Relaxed structures: Tl2Hg3Se4

In Tl2Hg3Se4, one Se atom in 16 (site 1 of 2) was replaced by P, S or As. All runs used one cell of 36 atoms, in which the atoms and the lattice relaxed.

Tl2Hg3Se4 (C2/c), relaxed in r2SCAN+D3(BJ):
{"group": "C2/c", "cell": {"a": 12.059, "b": 6.965, "c": 13.359, "beta": 116.12}, "sites": [["Hg", "4e", 0, 0.1336, 0.25], ["Hg", "8f", 0.0568, 0.3808, 0.6522], ["Se", "8f", 0.0976, 0.3581, 0.4318], ["Se", "8f", 0.1829, 0.1035, 0.7608], ["Tl", "8f", 0.1683, 0.086, 0.0485]]}

Tl2Hg3Se4 (C2/c), relaxed in HSE06:
{"group": "C2/c", "cell": {"a": 12.491, "b": 6.92, "c": 13.999, "beta": 113.99}, "sites": [["Hg", "4e", 0, 0.1224, 0.25], ["Hg", "8f", 0.0553, 0.3897, 0.6508], ["Se", "8f", 0.0843, 0.3419, 0.4235], ["Se", "8f", 0.1742, 0.1143, 0.7516], ["Tl", "8f", 0.1862, 0.0803, 0.0614]]}

P substituting for Se (site 1 of 2) in Tl2Hg3Se4 (C2/c), 1 in 16, relaxed in r2SCAN:
36
Lattice="0.0106 6.9942 -0.0163 -12.2198 -0.0198 -0.0731 0.196 -3.5254 12.1398" pbc="T T T"
Tl -10.339 0.492 0.572
Tl -4.373 4.106 0.646
Se -1.58 2.504 0.804
Se -7.632 5.927 0.886
Hg -6.344 0.84 1.831
Hg -0.21 4.327 1.807
Se -9.715 2.789 2.779
Se -3.63 -0.732 2.917
Hg -1.433 0.92 2.945
Se -11.562 -0.777 3.095
Se -5.489 2.775 3.155
Hg -7.722 4.494 3.385
Hg -8.801 0.878 4.13
Hg -2.768 4.304 4.185
P -7.479 -0.816 5.208
Se -1.464 2.44 5.195
Tl -4.788 0.583 5.359
Tl -10.964 3.869 5.399
Tl -1.143 -0.628 6.677
Tl -7.231 2.831 6.727
Se -10.605 0.857 6.849
Se -4.55 4.495 6.895
Hg -8.84 -1.006 7.382
Hg -3.228 2.639 7.896
Hg -10.448 2.487 8.934
Se -0.43 4.181 8.917
Se -6.589 0.708 8.989
Hg -4.423 -0.933 9.114
Se -2.285 0.725 9.18
Se -8.444 4.253 9.211
Hg -11.697 -0.91 10.1
Hg -5.807 2.687 10.315
Se -10.476 0.962 11.178
Se -4.373 -2.507 11.291
Tl -7.789 -0.576 11.496
Tl -1.589 2.892 11.454

P substituting for Se (site 1 of 2) in Tl2Hg3Se4 (C2/c), 1 in 16, relaxed in PBEsol:
36
Lattice="0.024 6.9868 -0.0112 -11.8509 -0.0435 0.0544 0.0599 -3.5134 11.5872" pbc="T T T"
Tl -10.16 0.482 0.604
Tl -4.29 4.063 0.575
Se -1.574 2.555 0.731
Se -7.467 5.972 0.864
Hg -0.147 4.368 1.72
Hg -6.08 0.844 1.796
Se -9.435 2.803 2.629
Se -3.552 -0.693 2.703
Hg -1.421 0.987 2.864
Se -11.23 -0.76 3.217
Se -5.281 2.781 3.175
Hg -7.455 4.477 3.278
Hg -8.593 0.865 4.009
Hg -2.763 4.334 4.053
P -7.182 -0.794 5.042
Se -1.366 2.522 5.064
Tl -4.581 0.541 5.242
Tl -10.551 3.875 5.32
Tl -1.271 -0.561 6.338
Tl -7.18 2.823 6.421
Se -10.396 0.735 6.563
Se -4.563 4.435 6.572
Hg -8.525 -1.075 7.156
Hg -3.198 2.601 7.584
Se -0.556 4.159 8.415
Se -6.493 0.673 8.529
Hg -10.308 2.378 8.596
Hg -4.379 -0.968 8.743
Se -2.29 0.698 8.928
Se -8.36 4.182 9.046
Hg -11.503 -0.968 9.796
Hg -5.948 2.723 9.927
Se -10.226 0.9 10.848
Se -4.322 -2.576 10.868
Tl -1.593 2.929 11.021
Tl -7.567 -0.573 11.113

P substituting for Se (site 1 of 2) in Tl2Hg3Se4 (C2/c), 1 in 16, relaxed in r2SCAN+D3(BJ):
36
Lattice="0.0185 6.9924 -0.0124 -11.9822 -0.0339 -0.0235 0.1407 -3.518 11.8435" pbc="T T T"
Tl -10.224 0.491 0.556
Tl -4.318 4.095 0.586
Se -1.575 2.535 0.764
Se -7.527 5.961 0.86
Hg -6.19 0.841 1.808
Hg -0.185 4.347 1.771
Se -9.538 2.802 2.685
Se -3.583 -0.712 2.806
Hg -1.42 0.96 2.897
Se -11.343 -0.773 3.142
Se -5.352 2.776 3.149
Hg -7.553 4.488 3.323
Hg -8.662 0.873 4.041
Hg -2.74 4.32 4.098
P -7.288 -0.793 5.098
Se -1.39 2.494 5.119
Tl -4.642 0.565 5.306
Tl -10.695 3.878 5.362
Tl -1.219 -0.598 6.478
Tl -7.18 2.812 6.543
Se -10.457 0.774 6.688
Se -4.544 4.458 6.723
Hg -8.613 -1.053 7.244
Hg -3.202 2.624 7.742
Se -0.481 4.173 8.649
Se -6.512 0.693 8.745
Hg -10.31 2.424 8.729
Hg -4.368 -0.95 8.907
Se -2.26 0.716 9.038
Se -8.354 4.222 9.12
Hg -11.511 -0.94 9.891
Hg -5.826 2.709 10.091
Se -10.28 0.922 10.98
Se -4.305 -2.542 11.056
Tl -1.553 2.91 11.233
Tl -7.615 -0.575 11.309

S substituting for Se (site 1 of 2) in Tl2Hg3Se4 (C2/c), 1 in 16, relaxed in r2SCAN:
36
Lattice="0.001 6.9546 -0.001 -12.2516 -0.0017 -0.0636 0.1908 -3.4791 12.3035" pbc="T T T"
Tl -10.427 0.602 0.612
Tl -4.299 4.082 0.639
Se -7.686 5.932 0.846
Se -1.554 2.445 0.875
Hg -6.348 0.831 1.824
Hg -0.222 4.282 1.882
Se -3.656 -0.746 2.99
Se -9.731 2.711 2.978
Se -11.573 -0.748 3.106
Hg -1.497 0.898 3.086
Se -5.446 2.742 3.14
Hg -7.59 4.405 3.067
Hg -8.82 0.772 4.234
Hg -2.743 4.283 4.274
S -7.59 -1.028 5.169
Se -1.398 2.455 5.284
Tl -4.939 0.503 5.493
Tl -10.898 4.067 5.451
Tl -7.259 2.959 6.718
Tl -1.148 -0.603 6.788
Se -10.647 1.02 6.949
Se -4.523 4.506 7.007
Hg -9.314 -0.806 7.963
Hg -3.188 2.653 7.988
Se -6.615 0.751 9.092
Se -0.478 4.214 9.14
Hg -4.461 -0.9 9.222
Hg -10.56 2.568 9.155
Se -8.403 4.228 9.249
Se -2.289 0.736 9.294
Hg -11.83 -0.815 10.368
Hg -5.703 2.667 10.39
Se -4.37 -2.46 11.414
Se -10.499 1.028 11.368
Tl -7.757 -0.577 11.607
Tl -1.618 2.873 11.64

S substituting for Se (site 1 of 2) in Tl2Hg3Se4 (C2/c), 1 in 16, relaxed in PBEsol:
36
Lattice="0.0002 6.9321 -0.001 -11.926 -0.0003 0.0323 0.0926 -3.468 11.76" pbc="T T T"
Tl -10.22 0.603 0.597
Tl -4.254 4.074 0.58
Se -1.578 2.489 0.781
Se -7.546 5.964 0.799
Hg -6.149 0.871 1.761
Hg -0.185 4.302 1.785
Se -3.611 -0.693 2.797
Se -9.517 2.758 2.821
Hg -1.484 0.933 2.957
Hg -7.411 4.447 3
Se -11.265 -0.696 3.148
Se -5.307 2.784 3.136
Hg -8.655 0.815 4.121
Hg -2.749 4.302 4.12
S -7.39 -0.968 5.069
Se -1.346 2.495 5.124
Tl -4.794 0.514 5.353
Tl -10.589 4.055 5.354
Tl -1.225 -0.606 6.435
Tl -7.181 2.92 6.436
Se -10.47 0.971 6.656
Se -4.514 4.438 6.667
Hg -3.113 2.607 7.633
Hg -9.077 -0.838 7.656
Se -6.532 0.697 8.66
Se -0.557 4.15 8.651
Hg -4.408 -0.946 8.848
Hg -10.345 2.518 8.833
Se -2.275 0.686 8.991
Se -8.226 4.171 8.999
Hg -11.642 -0.846 10.02
Hg -5.671 2.623 9.996
Se -4.279 -2.502 11.015
Se -10.252 0.976 11.017
Tl -7.582 -0.576 11.227
Tl -1.599 2.857 11.201

S substituting for Se (site 1 of 2) in Tl2Hg3Se4 (C2/c), 1 in 16, relaxed in r2SCAN+D3(BJ):
36
Lattice="0.0019 6.9545 -0.0005 -12.0357 -0.0033 -0.0148 0.1397 -3.4781 11.9776" pbc="T T T"
Tl -10.296 0.607 0.58
Tl -4.275 4.087 0.581
Se -1.567 2.483 0.821
Se -7.591 5.968 0.82
Hg -6.226 0.85 1.8
Hg -0.202 4.298 1.836
Se -3.622 -0.72 2.872
Se -9.586 2.738 2.882
Hg -1.483 0.921 3.006
Hg -7.466 4.437 3.024
Se -11.362 -0.725 3.118
Se -5.345 2.767 3.129
Hg -8.693 0.796 4.153
Hg -2.727 4.299 4.163
S -7.44 -0.987 5.104
Se -1.357 2.489 5.181
Tl -4.816 0.521 5.422
Tl -10.68 4.071 5.402
Tl -7.211 2.938 6.527
Tl -1.203 -0.607 6.558
Se -10.524 0.982 6.773
Se -4.517 4.467 6.803
Hg -9.158 -0.826 7.787
Hg -3.15 2.634 7.787
Se -6.551 0.724 8.831
Se -0.522 4.19 8.849
Hg -4.416 -0.931 8.994
Hg -10.408 2.542 8.954
Se -2.27 0.714 9.105
Se -8.274 4.203 9.092
Hg -11.679 -0.834 10.134
Hg -5.659 2.648 10.136
Se -10.32 0.989 11.145
Se -4.297 -2.499 11.165
Tl -7.618 -0.583 11.39
Tl -1.582 2.865 11.393

S substituting for Se (site 1 of 2) in Tl2Hg3Se4 (C2/c), 1 in 16, relaxed in HSE06:
36
Lattice="0.0015 6.9173 0.0038 -12.4662 -0.0026 -0.2736 0.4023 -3.4518 12.7877" pbc="T T T"
Tl -10.489 0.55 0.566
Tl -4.254 4.013 0.708
Se -7.717 5.813 0.819
Se -1.48 2.347 0.961
Hg -6.415 0.771 1.764
Hg -0.185 4.209 1.938
Se -11.76 -0.811 2.968
Se -9.826 2.626 2.991
Hg -7.679 4.303 3.049
Se -3.634 -0.81 3.106
Se -5.528 2.655 3.108
Hg -1.471 0.826 3.186
Hg -8.921 0.704 4.251
Hg -2.733 4.208 4.417
S -7.721 -1.114 5.15
Se -1.423 2.356 5.396
Tl -11.111 3.994 5.374
Tl -5.053 0.438 5.504
Tl -7.141 3.01 6.961
Se -10.626 1.111 7.123
Tl -0.94 -0.548 7.153
Se -4.372 4.582 7.29
Hg -9.337 -0.738 8.118
Hg -3.081 2.704 8.248
Hg -10.587 2.632 9.342
Se -6.536 0.826 9.396
Se -8.425 4.277 9.407
Hg -4.377 -0.809 9.511
Se -2.196 0.807 9.569
Se -0.294 4.268 9.564
Hg -11.877 -0.748 10.598
Hg -5.643 2.717 10.719
Se -10.577 1.117 11.567
Se -4.348 -2.35 11.715
Tl -7.802 -0.521 11.816
Tl -1.563 2.917 11.97

As substituting for Se (site 1 of 2) in Tl2Hg3Se4 (C2/c), 1 in 16, relaxed in r2SCAN:
36
Lattice="-0.0118 6.9758 -0.0008 -12.2398 0.0187 -0.0449 0.1802 -3.4903 12.2463" pbc="T T T"
Tl -10.343 0.56 0.607
Tl -4.356 4.092 0.642
Se -1.576 2.481 0.83
Se -7.663 5.92 0.889
Hg -6.364 0.847 1.832
Hg -0.203 4.308 1.818
Se -3.611 -0.736 2.936
Se -9.724 2.789 2.857
Hg -1.418 0.918 2.993
Se -11.553 -0.734 3.109
Se -5.481 2.77 3.143
Hg -7.696 4.548 3.347
Hg -8.809 0.894 4.247
Hg -2.757 4.287 4.21
Se -1.47 2.427 5.244
Tl -4.815 0.617 5.324
As -7.515 -0.894 5.423
Tl -10.946 4.009 5.378
Tl -1.188 -0.639 6.754
Tl -7.283 2.898 6.788
Se -4.545 4.52 6.95
Se -10.685 1.003 6.953
Hg -9.21 -0.842 7.814
Hg -3.248 2.657 7.966
Se -6.63 0.75 9.081
Hg -10.556 2.58 9.121
Se -0.497 4.207 9.059
Hg -4.479 -0.91 9.168
Se -2.319 0.738 9.248
Se -8.443 4.253 9.291
Hg -11.801 -0.83 10.293
Hg -5.775 2.681 10.412
Se -10.511 1.023 11.326
Se -4.38 -2.458 11.369
Tl -7.789 -0.551 11.613
Tl -1.648 2.891 11.578

As substituting for Se (site 1 of 2) in Tl2Hg3Se4 (C2/c), 1 in 16, relaxed in PBEsol:
36
Lattice="0.0179 6.995 -0.0082 -11.8735 -0.0327 0.0805 0.0371 -3.5125 11.6016" pbc="T T T"
Tl -10.17 0.495 0.606
Tl -4.289 4.066 0.58
Se -1.578 2.552 0.737
Se -7.484 5.982 0.859
Hg -0.144 4.364 1.718
Hg -6.101 0.839 1.81
Se -9.473 2.794 2.65
Se -3.549 -0.692 2.706
Hg -1.405 0.979 2.869
Se -11.232 -0.747 3.215
Se -5.299 2.791 3.166
Hg -7.501 4.504 3.242
Hg -2.764 4.334 4.043
Hg -8.59 0.879 4.058
Se -1.369 2.524 5.064
As -7.17 -0.849 5.207
Tl -4.535 0.619 5.219
Tl -10.568 3.938 5.302
Tl -1.322 -0.582 6.352
Tl -7.214 2.874 6.435
Se -10.483 0.814 6.586
Se -4.566 4.446 6.567
Hg -8.814 -0.986 7.366
Hg -3.208 2.612 7.599
Se -0.592 4.168 8.437
Se -6.544 0.675 8.552
Hg -4.435 -0.973 8.739
Hg -10.363 2.426 8.668
Se -2.331 0.689 8.941
Se -8.346 4.16 9.059
Hg -11.592 -0.949 9.864
Hg -5.87 2.667 9.952
Se -4.337 -2.564 10.883
Se -10.267 0.905 10.884
Tl -1.625 2.927 11.05
Tl -7.603 -0.585 11.147

As substituting for Se (site 1 of 2) in Tl2Hg3Se4 (C2/c), 1 in 16, relaxed in r2SCAN+D3(BJ):
36
Lattice="-0.0008 6.9933 -0.0035 -12.008 -0.0002 -0.0103 0.1381 -3.5035 11.8976" pbc="T T T"
Tl -10.227 0.541 0.551
Tl -4.312 4.098 0.587
Se -1.579 2.53 0.775
Se -7.558 5.97 0.855
Hg -6.218 0.849 1.809
Hg -0.182 4.341 1.775
Se -9.571 2.8 2.726
Se -3.578 -0.715 2.818
Hg -1.407 0.949 2.909
Se -11.34 -0.732 3.123
Se -5.369 2.789 3.13
Hg -7.586 4.54 3.282
Hg -8.663 0.894 4.112
Hg -2.74 4.314 4.101
Se -1.405 2.481 5.132
As -7.32 -0.858 5.29
Tl -4.646 0.643 5.272
Tl -10.71 3.992 5.326
Tl -1.25 -0.63 6.51
Tl -7.206 2.879 6.567
Se -10.531 0.917 6.731
Se -4.524 4.48 6.741
Hg -8.976 -0.904 7.564
Hg -3.199 2.638 7.77
Se -0.515 4.192 8.726
Se -6.539 0.718 8.795
Hg -4.411 -0.944 8.927
Hg -10.372 2.519 8.852
Se -2.28 0.716 9.063
Se -8.311 4.224 9.127
Hg -11.606 -0.879 10.006
Hg -5.735 2.672 10.14
Se -10.305 0.965 11.049
Se -4.294 -2.515 11.097
Tl -1.584 2.903 11.303
Tl -7.624 -0.564 11.372

As substituting for Se (site 1 of 2) in Tl2Hg3Se4 (C2/c), 1 in 16, relaxed in HSE06:
36
Lattice="-0.0206 6.9277 0.0317 -12.3077 0.0336 -0.2808 0.4193 -3.4089 12.8936" pbc="T T T"
Tl -10.298 0.545 0.54
Tl -4.223 4.024 0.752
Se -7.59 5.771 0.833
Se -1.468 2.337 0.984
Hg -6.333 0.78 1.706
Hg -0.14 4.206 1.917
Se -9.697 2.683 2.876
Se -11.583 -0.782 2.952
Se -3.546 -0.821 3.122
Se -5.453 2.62 3.114
Hg -1.388 0.874 3.224
Hg -7.569 4.41 3.246
Hg -8.903 0.756 4.273
Hg -2.678 4.208 4.467
Tl -5.13 0.399 5.299
Tl -10.835 4.059 5.281
As -7.725 -1.136 5.413
Se -1.409 2.345 5.473
Tl -7.081 2.995 7.15
Tl -0.909 -0.52 7.238
Se -10.474 1.231 7.24
Se -4.327 4.69 7.374
Hg -9.157 -0.651 8.186
Hg -3.057 2.809 8.359
Se -6.476 0.895 9.54
Hg -10.469 2.734 9.456
Hg -4.313 -0.732 9.581
Se -2.151 0.894 9.64
Se -8.32 4.374 9.57
Se -0.329 4.336 9.692
Hg -11.725 -0.656 10.684
Hg -5.616 2.8 10.875
Se -10.458 1.209 11.686
Se -4.278 -2.262 11.797
Tl -7.706 -0.452 11.961
Tl -1.549 2.972 12.098
